Relaxed structures: K2Li2RhO4

In K2Li2RhO4, every K atom was replaced by Na, Rb, Ag or Cs. Each began in the structure of K2Li2RhO4, and the atoms and the lattice relaxed within its symmetry.

K2Li2RhO4 (C2/m), spin-polarized, relaxed in PBEsol (VASP):
{"group": "C2/m", "cell": {"a": 11.637, "b": 3.238, "c": 5.927, "beta": 108.71}, "sites": [["K", "4i", 0.136, 0, 0.5531], ["Li", "4i", 0.177, 0.5, 0.9963], ["O", "4i", 0.0132, 0.5, 0.7967], ["O", "4i", 0.1846, 0, 0.1457], ["Rh", "2a", 0, 0, 0]]}

Rb2Li2RhO4 (C2/m), held on the lattice of K2Li2RhO4, spin-polarized, relaxed in PBEsol (VASP):
{"group": "C2/m", "cell": {"a": 11.636, "b": 3.238, "c": 5.928, "beta": 108.71}, "sites": [["Li", "4i", 0.1757, 0.5, 0.991], ["O", "4i", 0.0114, 0.5, 0.7977], ["O", "4i", 0.1827, 0, 0.134], ["Rb", "4i", 0.1389, 0, 0.5594], ["Rh", "2a", 0, 0, 0]]}
